Relaxed structures: ScTaC2

In ScTaC2, one C atom in 14 was replaced by B, N or S. All runs used one cell of 28 atoms, in which the atoms and the lattice relaxed.

B substituting for C in ScTaC2 (R-3m), 1 in 14, relaxed in PBEsol:
{"group": "R3", "cell": {"a": 8.412, "c": 15.793}, "sites": [["B", "3a", 0, 0, 0.6108], ["C", "3a", 0, 0, 0.1024], ["C", "9b", 0.047, 0.8096, 0.2787], ["C", "9b", 0.0478, 0.8092, 0.7693], ["C", "9b", 0.1423, 0.4284, 0.1022], ["C", "9b", 0.1434, 0.4294, 0.6122], ["Sc", "3a", 0, 0, 0.8571], ["Sc", "9b", 0.0486, 0.8049, 0.5225], ["Sc", "9b", 0.1425, 0.4295, 0.8575], ["Ta", "3a", 0, 0, 0.3571], ["Ta", "9b", 0.0466, 0.8096, 0.0235], ["Ta", "9b", 0.1393, 0.4243, 0.3584]]}

N substituting for C in ScTaC2 (R-3m), 1 in 14, relaxed in PBEsol:
{"group": "R3", "cell": {"a": 8.376, "c": 15.734}, "sites": [["C", "3a", 0, 0, 0.3261], ["C", "9b", 0.0461, 0.2373, 0.9928], ["C", "9b", 0.0484, 0.2392, 0.4833], ["C", "9b", 0.143, 0.7158, 0.8169], ["C", "9b", 0.143, 0.7136, 0.3265], ["N", "3a", 0, 0, 0.8178], ["Sc", "3a", 0, 0, 0.5721], ["Sc", "9b", 0.0481, 0.2381, 0.2382], ["Sc", "9b", 0.1445, 0.7136, 0.5709], ["Ta", "3a", 0, 0, 0.0716], ["Ta", "9b", 0.0486, 0.2412, 0.7374], ["Ta", "9b", 0.1421, 0.7125, 0.0716]]}

S substituting for C in ScTaC2 (R-3m), 1 in 14, relaxed in PBEsol:
{"group": "R3", "cell": {"a": 8.472, "c": 15.921}, "sites": [["C", "3a", 0, 0, 0.1024], ["C", "9b", 0.0488, 0.8113, 0.2792], ["C", "9b", 0.0496, 0.8117, 0.7678], ["C", "9b", 0.1428, 0.4295, 0.6128], ["C", "9b", 0.145, 0.4295, 0.1033], ["S", "3a", 0, 0, 0.6065], ["Sc", "3a", 0, 0, 0.8558], ["Sc", "9b", 0.0497, 0.7975, 0.52], ["Sc", "9b", 0.1437, 0.4308, 0.858], ["Ta", "3a", 0, 0, 0.3567], ["Ta", "9b", 0.0408, 0.8076, 0.0234], ["Ta", "9b", 0.1265, 0.4083, 0.3617]]}
